Relaxed structures: YScN2

Films of YScN2 with (110) faces were cut to different thicknesses. Each has the bulk's composition, and bare surfaces. Indices refer to the conventional cell of the ordered crystal (P4/mmm). On the cubic axes of the simpler crystal in which Sc and Y aren't told apart, (110) is of the type {100}. The in-plane lattice was held at the bulk's, and all atoms relaxed.

The (110) surface of YScN2 (P4/mmm), 4.7 Å film, relaxed in PBE (VASP):
8
Lattice="4.7218 0 0 0 4.7364 0 0 0 15.3682" pbc="T T F"
Y 0 2.368 6.463
N 0 0 6.572
N 2.361 2.368 6.64
Sc 2.361 0 6.67
N 2.361 0 8.728
Sc 2.361 2.368 8.698
N 0 2.368 8.796
Y 0 0 8.905

The (110) surface of YScN2 (P4/mmm), 7.1 Å film, relaxed in PBE (VASP):
12
Lattice="4.7218 0 0 0 4.7364 0 0 0 17.7364" pbc="T T F"
N 0 0 6.526
Y 0 2.368 6.479
Sc 2.361 0 6.682
N 2.361 2.368 6.66
Y 0 0 8.868
N 2.361 0 8.868
N 0 2.368 8.868
Sc 2.361 2.368 8.868
Sc 2.361 0 11.055
N 2.361 2.368 11.076
N 0 0 11.21
Y 0 2.368 11.258

The (110) surface of YScN2 (P4/mmm), 9.5 Å film, relaxed in PBE (VASP):
16
Lattice="4.7218 0 0 0 4.7364 0 0 0 20.1046" pbc="T T F"
N 0 0 6.517
Y 0 2.368 6.453
Sc 2.361 0 6.695
N 2.361 2.368 6.684
N 2.361 0 8.829
N 0 2.368 8.838
Sc 2.361 2.368 8.826
Y 0 0 8.883
Y 0 2.368 11.222
N 0 0 11.267
Sc 2.361 0 11.279
N 2.361 2.368 11.276
N 2.361 0 13.421
Sc 2.361 2.368 13.41
N 0 2.368 13.588
Y 0 0 13.651

The (110) surface of YScN2 (P4/mmm), 11.8 Å film, relaxed in PBE (VASP):
20
Lattice="4.7218 0 0 0 4.7364 0 0 0 22.4728" pbc="T T F"
N 0 0 6.523
Y 0 2.368 6.465
Sc 2.361 0 6.702
N 2.361 2.368 6.688
N 0 2.368 8.838
Y 0 0 8.871
N 2.361 0 8.865
Sc 2.361 2.368 8.859
N 0 0 11.236
Sc 2.361 0 11.236
Y 0 2.368 11.236
N 2.361 2.368 11.236
Y 0 0 13.602
N 2.361 0 13.608
N 0 2.368 13.635
Sc 2.361 2.368 13.614
Sc 2.361 0 15.771
N 2.361 2.368 15.784
N 0 0 15.95
Y 0 2.368 16.008
